Relaxed structures: FeW15B8

A second Fe atom was put on W sites at different distances from the first, in Fe-doped W2B. All runs used one cell of 24 atoms, in which the atoms and the lattice relaxed.

FeW15B8 (Imm2), spin-polarized, relaxed in r2SCAN:
{"group": "Imm2", "cell": {"a": 7.861, "b": 9.45, "c": 7.825}, "sites": [["B", "8e", 0.2486, 0.1222, 0.7503], ["B", "8e", 0.2496, 0.3748, 0.7503], ["Fe", "2a", 0, 0, 0.8296], ["W", "2a", 0, 0, 0.1632], ["W", "2b", 0, 0.5, 0.1704], ["W", "2b", 0, 0.5, 0.829], ["W", "4c", 0.1689, 0, 0.5], ["W", "4c", 0.1691, 0.5, 0.5011], ["W", "4d", 0, 0.2454, 0.6725], ["W", "4d", 0, 0.249, 0.3301], ["W", "8e", 0.1687, 0.2481, 0.9995]]}

FeW15B8 (Imm2), spin-polarized, relaxed in PBEsol:
{"group": "Imm2", "cell": {"a": 7.816, "b": 9.414, "c": 7.788}, "sites": [["B", "8e", 0.2462, 0.1181, 0.7511], ["B", "8e", 0.2499, 0.375, 0.7504], ["Fe", "2a", 0, 0, 0.8261], ["W", "2a", 0, 0, 0.1606], ["W", "2b", 0, 0.5, 0.1704], ["W", "2b", 0, 0.5, 0.8292], ["W", "4c", 0.1684, 0, 0.4989], ["W", "4c", 0.1689, 0.5, 0.5019], ["W", "4d", 0, 0.2451, 0.6732], ["W", "4d", 0, 0.2489, 0.3301], ["W", "8e", 0.1688, 0.2482, 0.9999]]}

FeW7B4 (C2/m), close pair, spin-polarized, relaxed in r2SCAN:
{"group": "C2/m", "cell": {"a": 12.207, "b": 7.836, "c": 7.791, "beta": 129.59}, "sites": [["B", "4g", 0, 0.2492, 0], ["B", "4h", 0, 0.2518, 0.5], ["B", "8j", 0.2462, 0.2531, 0.747], ["Fe", "4i", 0.1187, 0.5, 0.6947], ["W", "4i", 0.124, 0.5, 0.0377], ["W", "4i", 0.1262, 0, 0.5466], ["W", "4i", 0.1292, 0, 0.205], ["W", "8j", 0.1243, 0.3312, 0.3732], ["W", "8j", 0.126, 0.1687, 0.8767]]}

FeW7B4 (C2/m), close pair, spin-polarized, relaxed in PBEsol:
{"group": "C2/m", "cell": {"a": 12.154, "b": 7.77, "c": 7.759, "beta": 129.62}, "sites": [["B", "4g", 0, 0.2496, 0], ["B", "4h", 0, 0.2602, 0.5], ["B", "8j", 0.2419, 0.2553, 0.7434], ["Fe", "4i", 0.1214, 0.5, 0.696], ["W", "4i", 0.1244, 0.5, 0.0364], ["W", "4i", 0.1257, 0, 0.5463], ["W", "4i", 0.1293, 0, 0.2051], ["W", "8j", 0.1246, 0.3319, 0.3715], ["W", "8j", 0.1257, 0.1687, 0.8767]]}

FeW7B4 (Imma), middle pair, spin-polarized, relaxed in r2SCAN:
{"group": "Imma", "cell": {"a": 7.859, "b": 9.406, "c": 7.76}, "sites": [["B", "8g", 0.25, 0.1241, 0.75], ["B", "8g", 0.25, 0.1271, 0.25], ["Fe", "4e", 0, 0.25, 0.1707], ["W", "4e", 0, 0.25, 0.834], ["W", "8f", 0.1678, 0, 0], ["W", "8h", 0, 0.0036, 0.3271], ["W", "8i", 0.1683, 0.25, 0.4994]]}

FeW7B4 (Imma), middle pair, spin-polarized, relaxed in PBEsol:
{"group": "Imma", "cell": {"a": 7.793, "b": 9.342, "c": 7.734}, "sites": [["B", "8g", 0.25, 0.1248, 0.25], ["B", "8g", 0.25, 0.137, 0.75], ["Fe", "4e", 0, 0.25, 0.6736], ["W", "4e", 0, 0.25, 0.3376], ["W", "8f", 0.1685, 0, 0.5], ["W", "8h", 0, 0.0042, 0.8264], ["W", "8i", 0.1678, 0.25, 0.0019]]}

FeW7B4 (Amm2), far pair, spin-polarized, relaxed in r2SCAN:
{"group": "Amm2", "cell": {"a": 4.693, "b": 7.856, "c": 7.782}, "sites": [["B", "8f", 0.2423, 0.2485, 0.2494], ["Fe", "2a", 0, 0, 0.1723], ["W", "2a", 0, 0, 0.8367], ["W", "2b", 0.5, 0, 0.3245], ["W", "2b", 0.5, 0, 0.6701], ["W", "4d", 0, 0.1677, 0.4988], ["W", "4e", 0.5, 0.1682, 0.0006]]}

FeW7B4 (Amm2), far pair, spin-polarized, relaxed in PBEsol:
{"group": "Amm2", "cell": {"a": 4.661, "b": 7.803, "c": 7.746}, "sites": [["B", "8f", 0.2364, 0.2461, 0.2487], ["Fe", "2a", 0, 0, 0.1748], ["W", "2a", 0, 0, 0.8387], ["W", "2b", 0.5, 0, 0.3236], ["W", "2b", 0.5, 0, 0.67], ["W", "4d", 0, 0.1669, 0.499], ["W", "4e", 0.5, 0.1682, 0]]}
